Relaxed structures: NaAgO2

Films of NaAgO2 with (100) faces were cut to different thicknesses. Each has the bulk's composition, and bare surfaces. Indices refer to the conventional cell of the ordered crystal (C2/m). The in-plane lattice was held at the bulk's, and all atoms relaxed.

NaAgO2 (C2/m), relaxed in PBEsol (VASP):
{"group": "C2/m", "cell": {"a": 6.462, "b": 2.976, "c": 6.224, "beta": 119.73}, "sites": [["Ag", "2a", 0, 0, 0], ["Na", "2c", 0, 0, 0.5], ["O", "4i", 0.0768, 0.5, 0.2432]]}

The (100) surface of NaAgO2 (C2/m), 5.6 Å film, relaxed in PBEsol (VASP):
8
Lattice="6.2229 0 0 0 2.9764 0 0 0 16.6727" pbc="T T F"
O 2.872 0 6.664
Ag 1.564 1.488 6.905
Na 4.637 1.488 7.063
O 0.246 0 7.192
O 4.556 1.488 9.481
Na 0.164 0 9.61
Ag 3.238 0 9.768
O 1.929 1.488 10.009

The (100) surface of NaAgO2 (C2/m), 8.4 Å film, relaxed in PBEsol (VASP):
12
Lattice="6.2229 0 0 0 2.9764 0 0 0 19.4802" pbc="T T F"
O 2.859 0 6.662
Ag 1.556 1.488 6.93
Na 4.64 1.488 7.026
O 0.246 0 7.24
O 4.492 1.488 9.375
Na 0.09 0 9.74
Ag 3.201 0 9.74
O 1.91 1.488 10.105
O 6.156 0 12.24
Na 1.762 1.488 12.454
Ag 4.846 1.488 12.551
O 3.543 0 12.818

The (100) surface of NaAgO2 (C2/m), 11.2 Å film, relaxed in PBEsol (VASP):
16
Lattice="6.2229 0 0 0 2.9764 0 0 0 22.2876" pbc="T T F"
O 2.857 0 6.653
Ag 1.556 1.488 6.927
Na 4.635 1.488 7.03
O 0.247 0 7.243
O 4.476 1.488 9.372
Na 0.091 0 9.723
Ag 3.193 0 9.766
O 1.913 1.488 10.164
O 6.089 0 12.123
Ag 4.81 1.488 12.522
Na 1.689 1.488 12.565
O 3.527 0 12.916
O 1.533 1.488 15.045
Na 3.368 0 15.257
Ag 0.224 0 15.361
O 5.146 1.488 15.635
